Relaxed structures from a DFT study of In on Si's site in Si2ON2 (Cmc21)

They can include metastable forms and reference structures, such as a clean host or a free molecule. Learned potentials proposed many of the starting structures, and made any amorphous part.

A periodic cell (InN32O16Si31, charge -1), relaxed in r2SCAN:
80
Lattice="8.8846 -5.5009 0 -8.8846 -5.5009 0 0 -5.5009 -9.712" pbc="T T T"
Si -3 -12.885 -9.704
Si -1.567 -10.178 -9.691
Si -2.815 -7.383 -9.704
O 4.527 -12.407 -9.569
Si 7.155 -10.066 -9.649
O -4.554 -12.444 -9.533
O 0.02 -9.9 -9.44
O -0.361 -14.86 -9.233
N 1.959 -11.744 -8.979
N 2.59 -9.032 -8.984
N 6.031 -8.939 -8.959
N -1.998 -11.685 -8.945
N 6.998 -11.649 -8.939
N -6.04 -8.888 -8.93
N -2.483 -8.909 -8.937
N 1.731 -6.436 -8.938
Si 1.585 -11.892 -7.306
Si -1.557 -11.842 -7.287
Si -5.895 -9.1 -7.283
Si 2.844 -9.119 -7.283
Si 5.917 -9.056 -7.251
Si 1.549 -6.378 -7.286
Si -1.563 -6.281 -7.257
Si -2.817 -9.069 -7.249
O 0.005 -12.224 -7.078
O -4.351 -9.439 -6.87
O 4.387 -9.416 -6.861
O -0.02 -6.579 -6.871
N -6.878 -10.352 -6.576
N 1.905 -10.363 -6.561
N -2.513 -13.05 -6.521
N 2.533 -13.106 -6.54
N -1.853 -10.307 -6.529
N 6.892 -10.282 -6.524
N 2.478 -7.607 -6.538
N -2.484 -7.542 -6.519
Si 1.606 -10.21 -4.868
Si -6.005 -7.477 -4.88
Si 2.898 -7.45 -4.89
Si -1.567 -4.654 -4.863
Si 1.594 -4.717 -4.904
Si -1.521 -10.154 -4.845
Si -2.861 -7.409 -4.847
Si 6.035 -7.394 -4.841
O 0.02 -4.373 -4.667
O 0.046 -9.834 -4.58
O -4.44 -7.13 -4.59
O 4.459 -7.07 -4.615
N 1.908 -11.769 -4.187
N 2.593 -8.972 -4.176
N -1.934 -11.65 -4.084
N -6.374 -8.988 -4.127
N -2.449 -8.909 -4.091
N 6.441 -8.896 -4.086
N -1.963 -6.152 -4.085
N 1.946 -6.227 -4.126
Si 2.921 -9.109 -2.493
Si -7.3 -6.364 -2.502
Si -2.874 -9.069 -2.429
Si 1.582 -6.381 -2.446
Si -1.575 -6.333 -2.413
Si 7.33 -6.3 -2.406
Si -2.818 -3.561 -2.416
Si 2.858 -3.62 -2.449
O 0.008 -12.15 -2.198
O -4.444 -9.423 -2.225
O 4.499 -9.384 -2.198
O -0.003 -6.697 -2.208
N 1.956 -10.344 -1.936
N -6.424 -7.625 -1.705
N -2.536 -7.555 -1.656
N 2.526 -7.61 -1.692
N 6.451 -7.567 -1.655
N 1.944 -4.869 -1.689
N -1.912 -4.815 -1.657
N -1.965 -10.303 -1.641
In 1.394 -10.079 -0.028
Si 2.985 -7.419 -0.016
Si 1.598 -4.732 -0.005
Si 2.79 -1.966 -0.012

A periodic cell (InN32O16Si31, charge +1), relaxed in r2SCAN:
80
Lattice="8.8846 -5.5009 0 -8.8846 -5.5009 0 0 -5.5009 -9.712" pbc="T T T"
Si -1.573 -10.165 -9.691
Si 7.134 -10.055 -9.652
Si -2.801 -7.375 -9.707
O -4.566 -12.458 -9.58
O 4.534 -12.409 -9.61
O 0.016 -9.92 -9.437
O -0.375 -14.842 -9.253
N 1.98 -11.739 -8.978
N 2.558 -9.027 -8.981
N 6.041 -8.911 -8.953
N -2.028 -11.662 -8.94
N 6.989 -11.63 -8.941
N -6.052 -8.882 -8.935
N -2.475 -8.894 -8.938
N 1.759 -6.416 -8.932
Si 1.574 -11.899 -7.312
Si -1.567 -11.824 -7.289
Si -5.89 -9.107 -7.286
Si -2.811 -9.055 -7.253
Si 2.832 -9.123 -7.284
Si 1.535 -6.373 -7.276
Si -1.579 -6.265 -7.262
Si 5.914 -9.034 -7.245
O -0.003 -12.216 -7.109
O -4.348 -9.415 -6.873
O 4.378 -9.381 -6.872
O -0.031 -6.549 -6.888
N -6.865 -10.357 -6.576
N 1.909 -10.371 -6.561
N 2.514 -13.116 -6.542
N -2.512 -13.034 -6.518
N -1.851 -10.291 -6.53
N 6.874 -10.268 -6.524
N 2.443 -7.617 -6.533
N -2.481 -7.528 -6.521
Si 1.588 -10.217 -4.877
Si -5.996 -7.476 -4.887
Si -2.86 -7.391 -4.852
Si 2.888 -7.45 -4.89
Si 1.595 -4.711 -4.91
Si -1.565 -4.642 -4.869
Si -1.534 -10.139 -4.849
Si 6.034 -7.384 -4.843
O 0.025 -4.383 -4.684
O 0.038 -9.86 -4.562
O -4.441 -7.125 -4.599
O 4.449 -7.11 -4.618
N 1.912 -11.77 -4.188
N 2.557 -8.974 -4.164
N -1.964 -11.627 -4.08
N -6.379 -8.984 -4.131
N -2.446 -8.889 -4.092
N 6.473 -8.874 -4.087
N 1.956 -6.221 -4.125
N -1.973 -6.132 -4.087
Si 2.962 -9.095 -2.497
Si -7.3 -6.371 -2.511
Si 1.574 -6.383 -2.451
Si 2.851 -3.631 -2.458
Si -2.881 -9.038 -2.435
Si -1.572 -6.317 -2.42
Si 7.313 -6.262 -2.409
Si -2.778 -3.542 -2.421
O 0.009 -12.025 -2.19
O -4.453 -9.368 -2.221
O 4.53 -9.331 -2.211
O -0.003 -6.694 -2.222
N 2.071 -10.382 -1.899
N -6.484 -7.644 -1.697
N 2.51 -7.618 -1.693
N 6.497 -7.557 -1.651
N -2.525 -7.534 -1.656
N 1.951 -4.875 -1.69
N -1.901 -4.802 -1.659
N -2.003 -10.282 -1.638
In 1.369 -10.063 -0.033
Si -2.998 -7.363 0
Si 2.998 -7.414 -0.022
Si 1.585 -4.736 -0.01
Si 2.785 -1.974 -0.015

A periodic cell (InN32O16Si31, charge +1, atomic moments summing to 1.5 μB), relaxed in r2SCAN:
80
Lattice="8.8846 -5.5009 0 -8.8846 -5.5009 0 0 -5.5009 -9.712" pbc="T T T"
Si -1.572 -10.181 -9.69
Si 7.121 -10.07 -9.661
Si -2.795 -7.393 -9.708
O -4.551 -12.453 -9.559
O 4.534 -12.444 -9.583
O 0.015 -9.914 -9.428
O -0.393 -14.825 -9.273
N 1.985 -11.736 -8.971
N 2.539 -9.02 -8.97
N 6.034 -8.925 -8.951
N -2.007 -11.68 -8.939
N 6.995 -11.642 -8.946
N -6.073 -8.891 -8.933
N -2.471 -8.908 -8.938
N 1.791 -6.417 -8.926
Si 1.574 -11.902 -7.297
Si -1.565 -11.839 -7.282
Si -5.895 -9.103 -7.272
Si -2.805 -9.066 -7.253
Si 2.836 -9.13 -7.263
Si 1.55 -6.383 -7.253
Si -1.577 -6.279 -7.263
Si 5.918 -9.052 -7.236
O 0 -12.231 -7.099
O -4.35 -9.436 -6.906
O 4.381 -9.42 -6.879
O -0.021 -6.587 -6.922
N -6.876 -10.353 -6.578
N 1.896 -10.371 -6.557
N 2.525 -13.113 -6.538
N -2.521 -13.046 -6.518
N -1.851 -10.304 -6.527
N 6.895 -10.28 -6.527
N 2.472 -7.617 -6.525
N -2.486 -7.538 -6.523
Si 1.58 -10.221 -4.873
Si -5.993 -7.476 -4.881
Si 2.897 -7.454 -4.877
Si -2.861 -7.399 -4.852
Si -1.559 -4.654 -4.867
Si 1.597 -4.714 -4.899
Si -1.535 -10.148 -4.845
Si 6.039 -7.397 -4.838
O 0.029 -4.378 -4.677
O 0.035 -9.844 -4.553
O -4.44 -7.114 -4.592
O 4.456 -7.113 -4.596
N 1.898 -11.775 -4.188
N 2.564 -8.985 -4.155
N -1.943 -11.645 -4.082
N -6.366 -8.988 -4.13
N -2.461 -8.903 -4.095
N 6.463 -8.893 -4.086
N 1.953 -6.227 -4.123
N -1.957 -6.149 -4.09
Si 2.973 -9.096 -2.494
Si -7.304 -6.393 -2.518
Si 1.571 -6.388 -2.451
Si 2.858 -3.64 -2.46
Si -2.884 -9.05 -2.437
Si -1.569 -6.333 -2.422
Si 7.312 -6.279 -2.41
Si -2.777 -3.561 -2.42
O 0.011 -12.037 -2.162
O -4.452 -9.392 -2.202
O 4.53 -9.365 -2.192
O -0.001 -6.713 -2.209
N 2.068 -10.394 -1.893
N -6.463 -7.645 -1.698
N 2.51 -7.626 -1.689
N 6.487 -7.57 -1.654
N -2.532 -7.546 -1.658
N 1.945 -4.877 -1.688
N -1.893 -4.817 -1.658
N -1.998 -10.295 -1.643
In 1.338 -10.066 -0.026
Si -2.982 -7.371 0
Si 2.994 -7.415 -0.024
Si 1.572 -4.74 -0.015
Si 2.816 -1.984 -0.025

A periodic cell (InN32O16Si31, charge +3), relaxed in r2SCAN:
80
Lattice="8.8846 -5.5009 0 -8.8846 -5.5009 0 0 -5.5009 -9.712" pbc="T T T"
Si -2.858 -12.901 -9.676
O 4.414 -12.507 -9.614
Si 1.507 -10.051 -9.612
Si 7.253 -10.141 -9.573
O -4.414 -12.484 -9.498
O -0.042 -9.716 -9.542
O -0.108 -15.172 -9.312
N -1.892 -11.675 -8.954
N -2.564 -8.924 -8.965
N 6.862 -11.668 -8.93
N 1.923 -11.592 -8.933
N -6.1 -10.241 -8.853
N 6.233 -8.928 -8.932
N 2.452 -8.793 -8.913
N -6.575 -11.385 -8.732
Si 1.595 -11.881 -7.264
Si -1.535 -11.831 -7.268
Si -2.863 -9.1 -7.273
Si -1.62 -6.331 -7.275
Si -6.015 -9.297 -7.205
Si 2.858 -9.065 -7.235
Si 5.98 -9.055 -7.235
O -0.03 -6.722 -7.183
Si 1.513 -6.333 -7.123
O 0.028 -12.205 -7.041
O -4.427 -9.523 -7.019
O 4.415 -9.392 -6.97
N -6.367 -7.698 -6.625
N -2.508 -13.038 -6.517
N -1.864 -10.296 -6.529
N 1.944 -10.347 -6.533
N 6.95 -10.307 -6.516
N -2.526 -7.579 -6.526
N 2.485 -7.563 -6.477
N 1.843 -4.853 -6.381
Si -1.504 -10.155 -4.851
Si -6.016 -7.521 -4.906
Si -2.883 -7.439 -4.858
Si 1.632 -10.209 -4.845
Si 2.926 -7.433 -4.825
Si 6.027 -7.372 -4.842
Si -1.612 -4.657 -4.834
Si 1.505 -4.693 -4.743
O -4.463 -7.192 -4.611
O 4.461 -6.999 -4.565
O 0.068 -9.807 -4.499
O -0.048 -4.387 -4.443
N 1.923 -11.789 -4.196
N -1.897 -11.654 -4.088
N 2.619 -8.968 -4.121
N -2.441 -8.922 -4.083
N 6.364 -8.899 -4.101
N -1.998 -6.176 -4.093
N 1.905 -6.235 -4.074
N -6.381 -9.002 -4.038
Si -7.288 -6.389 -2.504
Si 1.509 -6.41 -2.472
Si 2.978 -9.18 -2.448
Si -2.829 -9.077 -2.43
Si -1.653 -6.316 -2.435
Si 7.379 -6.338 -2.432
Si 2.965 -3.634 -2.397
Si -2.822 -3.541 -2.428
O -0.051 -6.843 -2.152
O -8.844 -6.712 -2.183
O -4.367 -9.499 -2.13
O 4.515 -9.378 -2.082
N 1.922 -10.353 -1.875
N -1.747 -10.236 -1.667
N 2.375 -7.672 -1.657
N -6.377 -7.626 -1.669
N 6.415 -7.528 -1.672
N -1.905 -4.806 -1.687
N -2.485 -7.584 -1.642
In 0.328 -9.105 -1.489
N 2.175 -5.038 -1.509
Si 2.97 -6.645 -0.414
Si -1.61 -4.649 0
Si -2.87 -1.91 -0.015
Si 2.944 -1.861 -0.04

A periodic cell (InN32O16Si31, atomic moments summing to 0.7 μB), relaxed in r2SCAN:
80
Lattice="8.8846 -5.5009 0 -8.8846 -5.5009 0 0 -5.5009 -9.712" pbc="T T T"
Si -2.993 -12.879 -9.706
Si -1.568 -10.177 -9.687
Si -2.808 -7.385 -9.703
O -4.556 -12.45 -9.555
O 4.531 -12.411 -9.584
Si 7.138 -10.067 -9.649
O 0.02 -9.904 -9.437
O -0.373 -14.855 -9.238
N 1.963 -11.748 -8.981
N 2.579 -9.034 -8.984
N 6.033 -8.93 -8.955
N -2.005 -11.68 -8.941
N 6.997 -11.646 -8.939
N -6.046 -8.892 -8.936
N -2.482 -8.907 -8.937
N 1.752 -6.424 -8.936
Si 1.579 -11.901 -7.31
Si -1.561 -11.839 -7.285
Si -5.892 -9.11 -7.284
Si 2.843 -9.126 -7.284
Si 1.54 -6.38 -7.278
Si -1.574 -6.28 -7.257
Si -2.815 -9.069 -7.25
Si 5.917 -9.05 -7.245
O 0.003 -12.227 -7.084
O -4.351 -9.441 -6.875
O 4.384 -9.407 -6.863
O -0.026 -6.581 -6.886
N -6.878 -10.357 -6.577
N 1.906 -10.37 -6.564
N 2.53 -13.114 -6.545
N -2.515 -13.046 -6.517
N -1.85 -10.304 -6.528
N 6.889 -10.279 -6.525
N 2.465 -7.616 -6.535
N -2.488 -7.541 -6.52
Si 1.592 -10.22 -4.88
Si -5.995 -7.48 -4.888
Si 2.891 -7.45 -4.888
Si -1.565 -4.654 -4.866
Si 1.592 -4.714 -4.906
Si -1.53 -10.151 -4.845
Si -2.859 -7.404 -4.848
Si 6.035 -7.397 -4.84
O 0.023 -4.376 -4.67
O 0.042 -9.851 -4.563
O -4.439 -7.126 -4.589
O 4.452 -7.101 -4.608
N 1.911 -11.772 -4.188
N 2.565 -8.978 -4.164
N -1.948 -11.645 -4.081
N -6.373 -8.987 -4.13
N -2.449 -8.904 -4.091
N 6.453 -8.893 -4.085
N 1.949 -6.226 -4.125
N -1.961 -6.149 -4.085
Si 2.955 -9.096 -2.496
Si -7.304 -6.384 -2.514
Si 2.862 -3.632 -2.457
Si -2.873 -9.056 -2.431
Si 1.575 -6.381 -2.448
Si -1.571 -6.332 -2.416
Si 7.314 -6.286 -2.406
Si -2.792 -3.56 -2.417
O 0.008 -12.086 -2.188
O -4.444 -9.401 -2.218
O 4.517 -9.378 -2.199
O 0 -6.704 -2.208
N 2.024 -10.371 -1.913
N -6.448 -7.633 -1.698
N 2.518 -7.618 -1.692
N 6.469 -7.569 -1.652
N -2.53 -7.549 -1.654
N 1.947 -4.87 -1.689
N -1.902 -4.815 -1.655
N -1.978 -10.295 -1.639
In 1.375 -10.068 -0.015
Si 2.993 -7.418 -0.016
Si 1.591 -4.737 -0.005
Si 2.796 -1.976 -0.006

A periodic cell (InN32O16Si31, charge +2, atomic moments summing to 0.6 μB), relaxed in r2SCAN:
80
Lattice="8.8846 -5.5009 0 -8.8846 -5.5009 0 0 -5.5009 -9.712" pbc="T T T"
Si -2.894 -12.896 -9.684
Si -5.993 -12.765 -9.708
Si -1.606 -10.159 -9.706
O 4.419 -12.519 -9.616
Si 7.208 -10.129 -9.568
Si 1.527 -10.04 -9.612
O -0.034 -9.737 -9.553
O -4.428 -12.447 -9.548
O -0.189 -15.103 -9.225
N -1.898 -11.686 -8.956
N -2.552 -8.927 -8.956
N 6.858 -11.666 -8.925
N 1.927 -11.592 -8.934
N -6.157 -10.125 -8.878
N 6.16 -8.932 -8.938
N 2.452 -8.776 -8.913
N -6.666 -11.398 -8.782
Si 1.604 -11.904 -7.264
Si -1.533 -11.838 -7.273
Si -5.993 -9.344 -7.275
Si -2.857 -9.099 -7.259
Si -1.596 -6.325 -7.271
Si 2.84 -9.057 -7.236
Si 5.955 -9.055 -7.232
O -0.021 -6.7 -7.157
Si 1.543 -6.316 -7.208
O 0.028 -12.218 -7.052
O -4.4 -9.491 -6.95
O 4.398 -9.392 -6.941
N -6.361 -7.723 -6.645
N -2.511 -13.039 -6.516
N 1.947 -10.365 -6.541
N -1.849 -10.302 -6.531
N 6.938 -10.302 -6.516
N -2.498 -7.577 -6.521
N 2.45 -7.577 -6.472
N 1.886 -4.877 -6.379
Si -1.494 -10.159 -4.854
Si 1.641 -10.229 -4.852
Si -6.006 -7.55 -4.933
Si -2.87 -7.439 -4.86
Si 2.907 -7.442 -4.841
Si 6.019 -7.372 -4.841
Si -1.599 -4.654 -4.839
Si 1.529 -4.708 -4.76
O -4.452 -7.205 -4.622
O 4.451 -7.016 -4.573
O 0.077 -9.836 -4.517
O -0.032 -4.392 -4.465
N 1.938 -11.812 -4.21
N -1.914 -11.65 -4.082
N 2.625 -8.982 -4.131
N -2.418 -8.919 -4.082
N 6.378 -8.896 -4.097
N -1.991 -6.17 -4.088
N 1.908 -6.245 -4.063
N -6.373 -9.012 -4.031
Si 2.975 -9.191 -2.46
Si -7.286 -6.412 -2.517
Si 1.513 -6.402 -2.465
Si -2.81 -9.076 -2.43
Si -1.644 -6.315 -2.429
Si 7.379 -6.334 -2.428
Si 2.975 -3.616 -2.385
Si -2.82 -3.54 -2.426
O -8.848 -6.733 -2.211
O -4.352 -9.492 -2.142
O 4.514 -9.368 -2.095
O -0.045 -6.817 -2.129
N 1.914 -10.367 -1.915
N -1.741 -10.24 -1.653
N -6.381 -7.622 -1.654
N 6.418 -7.529 -1.666
N -1.912 -4.806 -1.681
N 2.361 -7.686 -1.648
N -2.473 -7.585 -1.641
N 2.191 -5.038 -1.506
In 0.419 -9.103 -1.331
Si 2.97 -6.666 -0.403
Si -2.863 -1.916 -0.007

A periodic cell (InN32O16Si31, charge -3), relaxed in r2SCAN:
80
Lattice="8.8846 -5.5009 0 -8.8846 -5.5009 0 0 -5.5009 -9.712" pbc="T T T"
Si -1.544 -10.224 -9.688
Si -2.785 -7.415 -9.688
O -4.545 -12.357 -9.567
O 4.525 -12.563 -9.543
Si 7.36 -10.027 -9.523
O 0.04 -9.91 -9.45
N 5.965 -8.979 -9.145
N 2.598 -14.382 -8.975
N -1.953 -11.746 -8.96
N 2.037 -11.672 -9.007
N 2.582 -8.935 -9.021
N 1.736 -6.307 -8.971
N 6.979 -11.688 -8.913
N -2.456 -8.963 -8.947
O 7.881 -9.468 -7.949
Si -5.97 -9.098 -7.356
Si 6.225 -9.139 -7.373
Si -1.498 -11.882 -7.297
Si 1.683 -11.818 -7.334
Si -2.828 -9.129 -7.273
Si 2.98 -9.029 -7.335
Si 1.523 -6.33 -7.327
Si -1.6 -6.295 -7.227
O 0.099 -12.09 -7.108
O -4.401 -9.453 -7.026
O 4.532 -9.19 -7.017
O -0.032 -6.566 -6.87
N 2.573 -13.079 -6.575
N -6.903 -10.323 -6.572
N 2.063 -10.308 -6.587
N 2.472 -7.556 -6.562
N -2.335 -13.13 -6.506
N -1.906 -10.378 -6.53
N -2.433 -7.657 -6.503
N -2.342 -5.034 -6.317
Si -1.513 -10.204 -4.858
Si 1.664 -10.17 -4.914
Si -5.991 -7.463 -4.91
Si 2.919 -7.407 -4.924
Si 6.079 -7.45 -4.876
Si 1.544 -4.693 -4.925
Si -2.828 -7.473 -4.844
Si -1.653 -4.743 -4.825
O 0.073 -9.855 -4.686
O 4.499 -7.06 -4.69
O -0.047 -4.412 -4.714
O -4.415 -7.196 -4.6
N 1.966 -11.72 -4.215
N 2.607 -8.921 -4.18
N -1.905 -11.7 -4.088
N -2.431 -8.974 -4.081
N -6.442 -8.946 -4.144
N 6.43 -8.932 -4.051
N 1.961 -6.189 -4.134
N -1.93 -6.244 -4.034
Si 2.927 -9.088 -2.485
Si -7.274 -6.302 -2.522
Si 1.603 -6.343 -2.455
Si 2.848 -3.569 -2.474
Si -2.862 -9.128 -2.403
Si -1.558 -6.379 -2.387
Si 7.339 -6.297 -2.394
Si -2.802 -3.575 -2.391
O 0.036 -12.134 -2.252
O -4.465 -9.411 -2.297
O 4.506 -9.361 -2.171
O 0.031 -6.696 -2.172
N 1.986 -10.313 -1.921
N -6.406 -7.572 -1.732
N -2.534 -7.579 -1.681
N 2.559 -7.561 -1.722
N -1.903 -4.85 -1.65
N 1.933 -4.816 -1.713
N -1.995 -10.352 -1.62
N 6.5 -7.598 -1.636
In 0.945 -9.946 -0.112
Si -3.025 -7.419 -0.027
Si 2.956 -7.441 -0.033
Si 1.634 -4.668 -0.02
Si 2.781 -1.848 -0.034

A periodic cell (InN32O16Si31, charge -2, atomic moments summing to 0.6 μB), relaxed in r2SCAN:
80
Lattice="8.8846 -5.5009 0 -8.8846 -5.5009 0 0 -5.5009 -9.712" pbc="T T T"
Si -3.009 -12.895 -9.705
Si -1.56 -10.183 -9.69
Si -2.814 -7.383 -9.699
O 4.506 -12.485 -9.582
Si 7.309 -10.047 -9.559
O -4.555 -12.431 -9.54
O 0.028 -9.906 -9.447
N 1.97 -11.737 -8.997
N 2.579 -9.007 -9.005
N -6.162 -8.92 -8.972
N 6.033 -8.946 -8.996
N 1.733 -6.382 -8.964
N -1.99 -11.692 -8.947
N 6.962 -11.657 -8.918
N -2.469 -8.916 -8.94
O -0.463 -14.938 -8.513
Si 1.605 -11.881 -7.323
Si -1.546 -11.845 -7.29
Si -5.941 -9.119 -7.338
Si -2.83 -9.078 -7.26
Si 2.849 -9.09 -7.309
Si 5.947 -9.06 -7.276
Si 1.529 -6.355 -7.323
Si -1.578 -6.283 -7.251
O 0.024 -12.165 -7.071
O -4.378 -9.438 -6.951
O 4.394 -9.346 -6.898
O -0.032 -6.581 -6.875
N 2.536 -13.114 -6.568
N -6.876 -10.36 -6.572
N 1.944 -10.357 -6.579
N 2.451 -7.595 -6.554
N -2.468 -13.066 -6.518
N -1.882 -10.319 -6.523
N 6.797 -10.333 -6.475
N -2.477 -7.569 -6.508
Si 1.627 -10.213 -4.889
Si -6.005 -7.493 -4.907
Si 2.896 -7.449 -4.914
Si -1.587 -4.665 -4.859
Si 1.587 -4.725 -4.919
Si -1.518 -10.156 -4.845
Si -2.855 -7.423 -4.84
Si 6.051 -7.392 -4.845
O 4.466 -7.072 -4.656
O 0.008 -4.395 -4.684
O 0.059 -9.842 -4.613
O -4.439 -7.158 -4.603
N 1.919 -11.776 -4.218
N 2.605 -8.971 -4.189
N -1.939 -11.64 -4.069
N -6.384 -8.994 -4.14
N -2.43 -8.912 -4.073
N 6.467 -8.883 -4.076
N -1.974 -6.158 -4.071
N 1.948 -6.23 -4.135
Si 2.949 -9.117 -2.5
Si -7.258 -6.357 -2.52
Si 1.584 -6.386 -2.459
Si 2.863 -3.623 -2.462
Si -2.859 -9.079 -2.402
Si -1.579 -6.334 -2.408
Si 7.357 -6.267 -2.385
Si -2.781 -3.534 -2.41
O 0.04 -12.123 -2.248
O -4.439 -9.429 -2.248
O 4.536 -9.319 -2.207
O -0.003 -6.693 -2.213
N 2.092 -10.394 -1.927
N -6.42 -7.637 -1.72
N 2.52 -7.614 -1.716
N -2.54 -7.546 -1.655
N 1.947 -4.872 -1.704
N -1.9 -4.81 -1.656
N -1.949 -10.288 -1.6
N 6.498 -7.553 -1.64
In 1.112 -10.009 -0.108
Si 2.953 -7.459 -0.033
Si 1.611 -4.724 -0.019
Si 2.775 -1.922 -0.025

A periodic cell (InN32O16Si31, charge -5), relaxed in r2SCAN:
80
Lattice="8.8846 -5.5009 0 -8.8846 -5.5009 0 0 -5.5009 -9.712" pbc="T T T"
O -4.651 -12.389 -9.68
Si -2.811 -7.437 -9.64
O 4.475 -12.558 -9.539
Si 7.289 -10.024 -9.52
Si -1.33 -10.272 -9.374
N 5.864 -9.034 -9.14
N 2.55 -14.389 -8.979
N -2.133 -11.858 -9.014
N 1.929 -11.677 -9.029
N 2.626 -8.978 -9.022
N 1.671 -6.36 -8.983
N 6.932 -11.671 -8.878
N -2.464 -8.934 -8.877
O -1.003 -14.871 -8.036
Si -1.358 -11.632 -7.477
Si -5.993 -9.095 -7.365
Si 6.26 -9.025 -7.367
Si 1.631 -11.822 -7.33
Si 3 -9.045 -7.339
Si 1.491 -6.357 -7.337
Si -2.851 -9.102 -7.225
Si -1.64 -6.281 -7.199
O -4.439 -9.427 -7.013
O 4.542 -9.154 -6.953
O 0.123 -12.2 -6.898
O -0.062 -6.573 -6.863
N 2.597 -13.068 -6.595
N -6.928 -10.341 -6.595
N 2.073 -10.319 -6.59
N 2.452 -7.575 -6.573
N -2.286 -13.028 -6.539
N -2.489 -7.601 -6.454
N -2.036 -10.352 -6.417
N 6.614 -10.452 -6.323
Si 1.65 -10.194 -4.923
Si -5.99 -7.477 -4.928
Si 2.938 -7.443 -4.94
Si 6.123 -7.425 -4.919
Si 1.553 -4.729 -4.938
Si -1.544 -10.205 -4.828
Si -2.829 -7.443 -4.788
Si -1.644 -4.708 -4.794
O 0.066 -9.874 -4.682
O 4.508 -7.093 -4.704
O -0.021 -4.44 -4.679
O -4.429 -7.194 -4.556
N 1.947 -11.751 -4.226
N -6.419 -8.98 -4.184
N 2.604 -8.954 -4.183
N 1.968 -6.231 -4.16
N -1.936 -11.68 -4.039
N -2.393 -8.936 -4.045
N 6.478 -8.893 -4.016
N -1.962 -6.196 -3.988
Si 2.955 -9.13 -2.488
Si 1.604 -6.385 -2.476
Si -7.292 -6.337 -2.535
Si 2.859 -3.611 -2.512
Si -2.847 -9.111 -2.4
Si 7.303 -6.301 -2.363
O -4.449 -9.384 -2.336
Si -1.585 -6.325 -2.311
Si -2.739 -3.597 -2.326
O 0.013 -12.091 -2.249
O 4.535 -9.349 -2.199
O 0.025 -6.693 -2.196
N 2.049 -10.379 -1.912
N -6.495 -7.652 -1.757
N -2.555 -7.589 -1.686
N 2.526 -7.619 -1.728
N 2.065 -4.908 -1.748
N -2.024 -10.35 -1.599
N 6.486 -7.586 -1.588
N -1.892 -4.848 -1.547
O 0.141 -4.049 -0.185
In 0.906 -9.972 -0.144
Si -3.132 -7.474 -0.053
Si 1.631 -4.643 -0.086
Si 2.703 -1.904 -0.06
Si 2.904 -7.444 -0.036

A periodic cell (InN32O16Si31, charge -4, atomic moments summing to 0.5 μB), relaxed in r2SCAN:
80
Lattice="8.8846 -5.5009 0 -8.8846 -5.5009 0 0 -5.5009 -9.712" pbc="T T T"
Si -1.58 -10.257 -9.679
Si -2.813 -7.473 -9.698
O -4.513 -12.454 -9.552
O 4.536 -12.487 -9.596
Si 7.369 -10.187 -9.563
O 0.005 -9.926 -9.452
N 6.111 -9.013 -9.079
N 2.753 -14.369 -8.971
N -1.956 -11.778 -8.951
N 2.063 -11.632 -8.999
N -2.526 -9.022 -8.951
N 2.525 -8.894 -9.02
N 1.76 -6.203 -8.991
N -1.913 -6.301 -8.936
O 7.853 -9.918 -7.801
Si 1.529 -6.267 -7.363
Si -1.496 -11.915 -7.298
Si 1.689 -11.794 -7.334
Si 6.194 -9.231 -7.329
Si -5.926 -9.067 -7.345
Si 2.943 -8.988 -7.346
Si -1.52 -6.145 -7.263
Si -2.807 -9.11 -7.248
O 0.107 -12.103 -7.116
O 4.502 -9.18 -7.075
O -4.375 -9.422 -6.919
O 0.01 -6.596 -6.835
N 2.579 -13.042 -6.563
N -6.903 -10.269 -6.57
N 2.037 -10.274 -6.586
N 2.491 -7.506 -6.58
N -2.286 -13.207 -6.509
N -1.908 -10.412 -6.535
N -2.362 -7.642 -6.52
N -2.511 -5.101 -6.222
Si -1.525 -10.225 -4.863
Si 1.654 -10.141 -4.909
Si -2.815 -7.477 -4.883
Si 6.094 -7.491 -4.886
Si -5.992 -7.427 -4.896
Si 2.922 -7.372 -4.943
Si 1.527 -4.659 -4.933
Si -1.691 -4.784 -4.807
O 0.057 -9.86 -4.683
O 4.518 -7.076 -4.73
O -0.081 -4.428 -4.744
O -4.406 -7.208 -4.605
N 1.99 -11.669 -4.186
N 2.588 -8.879 -4.191
N -1.9 -11.737 -4.112
N -2.451 -8.996 -4.097
N -6.488 -8.899 -4.131
N 1.992 -6.141 -4.141
N 6.416 -8.961 -4.037
N -1.927 -6.282 -4.01
Si 2.901 -9.055 -2.491
Si 1.629 -6.301 -2.464
Si -7.305 -6.243 -2.486
Si 2.821 -3.51 -2.464
Si -2.878 -9.153 -2.422
Si -1.546 -6.415 -2.375
Si 7.314 -6.351 -2.411
Si -2.834 -3.624 -2.389
O 0.016 -12.163 -2.282
O -4.492 -9.366 -2.293
O 4.47 -9.415 -2.194
O 0.057 -6.653 -2.207
N 1.883 -10.222 -1.922
N -2.065 -10.42 -1.659
N -2.505 -7.629 -1.669
N -6.406 -7.509 -1.721
N 2.622 -7.498 -1.749
N 1.915 -4.77 -1.708
N 6.484 -7.657 -1.647
N -1.938 -4.896 -1.639
In 0.799 -9.436 -0.211
Si -2.982 -7.481 -0.012
Si 2.974 -7.411 -0.033
Si 1.609 -4.644 -0.016
Si 2.761 -1.789 -0.015
